Relaxed structures: BiSbSTe2

In a sheet of BiSbSTe2, one Bi atom in 4 was replaced by Sn or Pb. All runs used one cell of 20 atoms, in which the atoms and the in-plane lattice relaxed.

A sheet of BiSbSTe2, relaxed in PBE (VASP):
20
Lattice="0 -8.464 0 7.3441 4.232 0 0 0 19.9277" pbc="T T F"
Te 1.157 -6.348 6.451
Te 4.959 -4.232 6.495
Te 1.157 -2.116 6.451
Te 4.959 0 6.495
Bi 2.436 -4.232 8.245
Sb 6.136 -2.116 8.247
Bi 2.436 0 8.245
Sb 6.136 2.116 8.247
S 0 -4.232 9.964
S 3.672 -2.116 9.964
S 0 0 9.964
S 3.672 2.116 9.964
Sb 1.208 -6.348 11.68
Bi 4.908 -4.232 11.682
Sb 1.208 -2.116 11.68
Bi 4.908 0 11.682
Te 2.385 -4.232 13.433
Te 2.385 0 13.433
Te 6.187 -2.116 13.477
Te 6.187 2.116 13.477

Sn substituting for Bi in a sheet of BiSbSTe2, 1 in 4, spin-polarized, relaxed in PBE (VASP):
20
Lattice="0 -8.4469 0 7.3385 4.2234 0 0 0 19.9277" pbc="T T F"
Te 1.156 -6.353 6.497
Te 4.955 -4.223 6.497
Te 1.156 -2.094 6.497
Te 4.936 0 6.547
Bi 2.425 -4.223 8.244
Sb 6.143 -2.098 8.242
Sb 6.143 2.098 8.242
Sn 2.428 0 8.3
S 3.589 -2.02 9.944
S 0.128 0 9.945
S 3.589 2.02 9.944
S 0.005 -4.223 9.954
Sb 1.228 -6.358 11.645
Sb 1.228 -2.089 11.645
Bi 4.9 -4.223 11.699
Bi 4.894 0 11.674
Te 2.394 -4.223 13.409
Te 2.386 0 13.437
Te 6.182 -2.12 13.457
Te 6.182 2.12 13.457

Pb substituting for Bi in a sheet of BiSbSTe2, 1 in 4, spin-polarized, relaxed in PBE (VASP):
20
Lattice="0 -8.4617 0 7.3722 4.2308 0 0 0 19.9277" pbc="T T F"
Te 1.108 -6.285 6.445
Te 1.108 -2.177 6.445
Te 4.974 -4.231 6.506
Te 5.046 0 6.5
Sb 6.173 -2.102 8.241
Pb 2.439 0 8.219
Sb 6.173 2.102 8.241
Bi 2.431 -4.231 8.253
S 3.642 -6.36 9.993
S 0.013 -4.231 9.961
S 3.642 -2.101 9.993
S 0.048 0 9.993
Sb 1.232 -6.361 11.656
Bi 4.926 -4.231 11.704
Sb 1.232 -2.1 11.656
Bi 4.922 0 11.685
Te 2.393 -4.231 13.42
Te 2.399 0 13.432
Te 6.224 -2.108 13.467
Te 6.224 2.108 13.467
